HgPbCl6 (R-3)

This crystal was built from CdSnCl6 (R-3) by replacing Cd by Hg, then replacing Sn by Pb.

r2SCAN: meta-GGA DFT (our DFT code), gave the structure
HSE06: hybrid DFT (VASP), at the r2SCAN geometry
PBEsol: plane-wave DFT (our DFT code), relaxed for itself

Computing times, on virtual CPUs of a shared AMD EPYC server
Method | k-points | One run
r2SCAN (our DFT code) | 5×5×5 | 33 s on 1 CPU
PBEsol (our DFT code) | 5×5×5 | 24 s on 1 CPU
r2SCAN+D3(BJ) (VASP) | 5×5×5 | not given
RS-DDH (VASP) | 3×3×3 | not given
HSE06 (VASP) | 3×3×3 | not given
One run is the wall time to compute the 8-atom cell from scratch, at fixed geometry with those k-points, plus any analysis of its bands, orbitals and charges, which differs between methods. One run of RS-DDH (VASP) leaves out the run for its permittivity.

Spin-orbit coupling is left out of the properties listed below, though the crystal holds Hg and Pb.

Property | r2SCAN | HSE06 | PBEsol
Band gap (eV) | 0.94 | 1.60 | 0.65
Formation energy (eV/atom) | −0.766 | n/a | −0.636
Volume per atom (Å³) | 26.78 | n/a | 26.22
Bulk modulus (GPa) | n/a | n/a | 19
Harmonic-mean electron mass (m_e) | 0.442 | n/a | 0.383
Shear modulus (GPa) | n/a | n/a | 7

In r2SCAN the gap is nearly direct; the valence edge is mainly Cl p; the conduction edge is mainly Cl p and Pb s. AK13 in the program VASP disagrees on the harmonic-mean electron mass, giving 0.749 m_e.

At 0 K, r2SCAN finds no imaginary vibration at the zone centre.

The crystal is trigonal (R-3). Its primitive cell in JSON:
{"lattice_angstrom": [[3.2245, 1.8617, 5.9491], [-3.2245, 1.8617, 5.9491], [0.0, -3.7234, 5.9491]], "species": ["Cl", "Cl", "Cl", "Cl", "Cl", "Cl", "Hg", "Pb"], "fractional": [[0.9133, 0.2598, 0.5734], [0.0867, 0.7402, 0.4266], [0.2598, 0.5734, 0.9133], [0.7402, 0.4266, 0.0867], [0.5734, 0.9133, 0.2598], [0.4266, 0.0867, 0.7402], [0.0, 0.0, 0.0], [0.5, 0.5, 0.5]]}

Hg has 6 Cl at 2.68 Å; Pb has 6 Cl at 2.57 Å.